Crystal record: NbZrAg (I4mm)

NbZrAg was modelled from HfZrAg (I4mm) by replacing Hf by Nb.

The DFT code relaxed the cell in r2SCAN, with the DFT code's soft PAW datasets, plane waves to 500 eV, Gaussian smearing of 0.1 eV. A copy was also relaxed with PBEsol.

Computing times, on virtual CPUs of a shared AMD EPYC server
Method | k-points | One run
r2SCAN | 12×12×12 | 57 s on 1 CPU
PBEsol | 12×12×12 | 28 s on 1 CPU
r2SCAN+SOC | 12×12×12 | 93 s on 1 CPU
HSE06 | 10×10×10 | 48 s on 6 CPUs
PBEsol+DMFT (w2dynamics) | 16×16×16 | not given
One run is the wall time to compute the 3-atom cell from scratch, at fixed geometry with those k-points, plus any analysis of its bands, orbitals and charges, which differs between methods. DMFT's k-points and times are for primitive cells, which can have fewer atoms, and one run covers its bands and all the iterations of its loop.

The cell's proportions changed by 26% as it relaxed. The plasma energy is the unscreened one, from the bands' slopes on the Fermi surface, which was sampled on a fine grid of its own, and not on the k-mesh. It is not the plasmon's energy, which is shifted by transitions between bands. Among metals that have been measured, Drude fits to optical data mostly come within 10% of such values for simple and noble metals. They are up to about 40% lower for transition metals and their compounds, and lower still for strongly correlated ones. The mean over directions is a root mean square. The product ρλ of resistivity and mean free path follows from the Fermi surface alone, which was sampled on a fine grid of its own, and not on the k-mesh. It assumes one mean free path λ for all electrons, and gives neither ρ nor λ by itself. The smaller it is, the less resistivity a thin film's or wire's surfaces add. As a guide to real films it is rough: among metals that have been measured, fits to resistivity against thickness match it for some, and are larger for most, at times tenfold. The mean over directions is a harmonic one.

{"space_group": "I4mm (No. 107)", "abc_angstrom": [2.914, 2.914, 13.542], "angles": [90, 90, 90], "sites": [["Zr", "2a", 0, 0, 0.6687], ["Ag", "2a", 0, 0, 0.3406], ["Nb", "2a", 0, 0, 0.0018]]}

Property | Method and value
Formation energy (eV/atom) | r2SCAN gives 0.075, PBEsol gives 0.040
Volume per atom (Å³) | r2SCAN gives 19.17, PBEsol gives 18.50
Drude plasma energy (mean over directions), in eV | r2SCAN gives 4.70, PBEsol gives 4.77
Resistivity times mean free path, ρλ (mean over directions), in 10⁻¹⁶ Ω m² | r2SCAN gives 11.8, PBEsol gives 12.1

It has no band gap in r2SCAN, and the states at the Fermi level are mainly Zr d and Nb d. It has none in HSE06 either. Dynamical mean-field theory (PBEsol+DMFT in w2dynamics; U = 3 eV and J = 0.48 eV on Nb d) describes the paramagnet at 600 K. Such results depend on U and J. The paramagnet is a Fermi liquid. It has a mass enhancement of 1.1 and no large unscreened d moment.

At 0 K, PBEsol finds almost no stiffness against one strain. In r2SCAN it is unstable against its elements.